Relaxed structures: MgCuBi

Films of MgCuBi with (110) faces were cut to different thicknesses. Each has the bulk's composition, and bare surfaces. The in-plane lattice was held at the bulk's, and all atoms relaxed.

The (110) surface of MgCuBi (F-43m), 4.5 Å film, relaxed in PBEsol (GPAW):
6
Lattice="6.3347 0 0 0 4.4793 0 0 0 15.2398" pbc="T T F"
Bi 6.261 2.24 6.39
Cu 4.743 0 6.64
Mg 3.25 2.24 6.687
Mg 0.082 0 8.553
Cu 1.575 2.24 8.599
Bi 3.094 0 8.85

The (110) surface of MgCuBi (F-43m), 6.7 Å film, relaxed in PBEsol (GPAW):
9
Lattice="6.3347 0 0 0 4.4793 0 0 0 17.4796" pbc="T T F"
Bi 6.333 2.24 6.291
Cu 4.856 0 6.648
Mg 3.232 2.24 6.645
Bi 3.053 0 8.74
Mg 6.319 0 8.74
Cu 1.379 2.24 8.74
Cu 4.856 0 10.832
Mg 3.232 2.24 10.834
Bi 6.333 2.24 11.188

The (110) surface of MgCuBi (F-43m), 9.0 Å film, relaxed in PBEsol (GPAW):
12
Lattice="6.3347 0 0 0 4.4793 0 0 0 19.7193" pbc="T T F"
Bi 0.028 2.24 6.392
Cu 4.858 0 6.625
Mg 3.231 2.24 6.584
Bi 3.085 0 8.693
Mg 6.309 0 8.734
Cu 1.493 2.24 8.768
Cu 4.66 0 10.951
Mg 3.141 2.24 10.986
Bi 6.252 2.24 11.026
Mg 0.064 0 13.135
Cu 1.691 2.24 13.094
Bi 3.196 0 13.327

The (110) surface of MgCuBi (F-43m), 11.2 Å film, relaxed in PBEsol (GPAW):
15
Lattice="6.3347 0 0 0 4.4793 0 0 0 21.9591" pbc="T T F"
Bi 0.052 2.24 6.332
Cu 4.88 0 6.63
Mg 3.259 2.24 6.591
Bi 3.106 0 8.719
Mg 6.328 0 8.72
Cu 1.483 2.24 8.725
Cu 4.699 0 10.98
Mg 3.077 2.24 10.98
Bi 6.268 2.24 10.98
Bi 3.106 0 13.24
Mg 6.328 0 13.239
Cu 1.483 2.24 13.235
Cu 4.88 0 15.33
Mg 3.259 2.24 15.368
Bi 0.052 2.24 15.627
